Crystal record: NiCuBC (Amm2)

This crystal was built from CoCuBC (Amm2; itself made from NiB by substitution) by replacing Co by Ni.

The geometry is from PBEsol (Quantum ESPRESSO, 45 Ry cutoff) under symmetry constraints. Values from the machine-learned potential PET-OMat-S and LDA (VASP) follow a separate relaxation.

Computing times, on virtual CPUs of a shared Intel Xeon server
Method | k-points | One run
PBEsol (Quantum ESPRESSO) | 14×13×13 | 1.7 min on 4 CPUs
LDA (VASP) | 14×13×13 | not given
r2SCAN (VASP) | 14×13×13 | not given
PET-OMat-S | n/a | under 1 s on 1 CPU
One run is the wall time to compute the 4-atom cell from scratch, at fixed geometry with those k-points, plus any analysis of its bands, orbitals and charges, which differs between methods.

A machine-learned potential finds that this structure, once disturbed, distorts and gains at least 11 meV per atom. The properties listed below are for a state with no moment on Ni. The formation energy's elemental references include diamond-cubic C. The Fermi velocity is from interpolated bands, which at times puts it 10 to 20% too low. The density of states is a broadened average over interpolated bands, and can be 20% or more from the value at the Fermi level itself.

data_NiCuBC
_symmetry_space_group_name_H-M 'Amm2'
_symmetry_Int_Tables_number 38
_cell_length_a 2.73
_cell_length_b 3.376
_cell_length_c 7.22
_cell_angle_alpha 90
_cell_angle_beta 90
_cell_angle_gamma 90
loop_
_atom_site_label
_atom_site_fract_x
_atom_site_fract_y
_atom_site_fract_z
B1 0.5 0 0.5463
C1 0 0 0.4416
Ni1 0.5 0 0.8473
Cu1 0 0 0.1648

Formation energy (eV/atom): PBEsol gives 0.331, PET-OMat-S gives 0.329, LDA gives 0.324
Volume per atom (Å³): PBEsol gives 8.32, PET-OMat-S gives 8.57, LDA gives 8.11
Density of states at E_F (states/eV per atom): PBEsol gives 0.36, LDA gives 0.34
Mean Fermi velocity (10⁵ m/s): PBEsol gives 3.4, LDA gives 3.5

It has no band gap in PBEsol.

At 0 K, PET-OMat-S finds it unstable against strain. In PBEsol it is unstable against its elements.